Computed properties of Cs2Pd2PtSe4 (Fmmm)

This crystal was built from Cs2Pd3Se4 (Fmmm) by replacing 33.3% of the Pd by Pt in an ordered pattern.

Method
The geometry is from r2SCAN (VASP, 450 eV cutoff) under symmetry constraints. Single-point runs followed with the hybrid HSE06@PBE (GPAW). Values from PBEsol (Quantum ESPRESSO) follow a separate relaxation.

Computing times, on virtual CPUs of a shared Intel Xeon server
Method | k-points | One run
r2SCAN (VASP) | 5×5×5 | not given
r2SCAN (GPAW) | 5×5×5 | 17 min on 8 CPUs
PBEsol (Quantum ESPRESSO) | 5×5×5 | not given
MS2 (GPAW) | 5×5×5 | 12 min on 4 CPUs
HSE06@PBE (GPAW) | 3×3×3 | 5 min on 4 CPUs
One run is the wall time to compute the 9-atom cell from scratch, at fixed geometry with those k-points, plus any analysis of its bands, orbitals and charges, which differs between methods.

Spin-orbit coupling is left out of the properties listed below, though the crystal holds Pt.

Structure
The crystal is orthorhombic (Fmmm). Its primitive cell in extended XYZ format, in Å:
9
Lattice="0 5.688 7.2061 3.2619 0 7.2061 3.2619 5.688 0" pbc="T T T"
Se 3.262 9.497 5.604
Se 3.262 1.879 8.808
Se 3.262 9.497 8.808
Se 3.262 1.879 5.604
Pt 0 0 0
Pd 1.631 2.844 7.206
Pd 1.631 2.844 0
Cs 3.262 5.688 9.389
Cs 3.262 5.688 5.023

Stability
At 0 K, PBEsol finds no imaginary vibration at the zone centre. Its r2SCAN energy of mixing from Cs2Pd3Se4 and Cs2Pt3Se4 in the Fmmm structure is −4 meV/atom.

Properties
Band gap (eV): r2SCAN gives 1.24, HSE06@PBE gives 1.82, PBEsol gives 1.03
Formation energy (eV/atom): r2SCAN gives −0.866, PBEsol gives −0.726
Volume per atom (Å³): r2SCAN gives 29.71, PBEsol gives 28.24
Harmonic-mean electron mass (m_e): r2SCAN gives 1.134

In r2SCAN the gap is indirect; the valence edge is mainly Se p and Pt d; the conduction edge is mainly Pd d and Se p.